Tetragonal NiCdSb3 from first principles

NiCdSb3 was built from PtZnSb3 (I4mm; itself made from Nb3Au2 by substitution) by replacing Zn by Cd, then replacing Pt by Ni.

rVV10: plane-wave DFT (VASP), gave the structure

Computing times, on virtual CPUs of a shared Intel Xeon (Granite Rapids) server
Method | k-points | One run
rVV10 (VASP) | 9×9×9 | not given
r2SCAN (our DFT code) | 9×9×9 | 1.8 min on 1 CPU
One run is the wall time to compute the 5-atom cell from scratch, at fixed geometry with those k-points, plus any analysis of its bands, orbitals and charges, which differs between methods.

A machine-learned potential finds that this structure, once disturbed, distorts and gains at least 112 meV per atom. The density of states is a broadened average over interpolated bands, and can be 20% or more from the value at the Fermi level itself. In a related crystal, the density of states at E_F still moved on a denser k-mesh. The properties listed below are for a state with no moment on Ni. The geometry comes from the rVV10 functional, which tends to make lattice constants too large, by up to about 3%.

The crystal is tetragonal (I4mm). Its primitive cell in extended XYZ format, in Å:
5
Lattice="0 -3.9046 0 -3.9046 0 0 1.9523 -1.9523 -8.381" pbc="T T T"
Cd -1.952 -1.952 -4.863
Sb 0 -3.905 -0.602
Sb -1.952 -1.952 -2.049
Sb 0 -3.905 -5.966
Ni 0 -3.905 -3.282

In rVV10 it is unstable against its elements.

Method | Formation energy (eV/atom) | Volume per atom (Å³) | Density of states at E_F (states/eV per atom)
rVV10 | 0.232 | 25.56 | 0.60

It has no band gap in rVV10, and the states at the Fermi level are mainly Ni d and Sb p.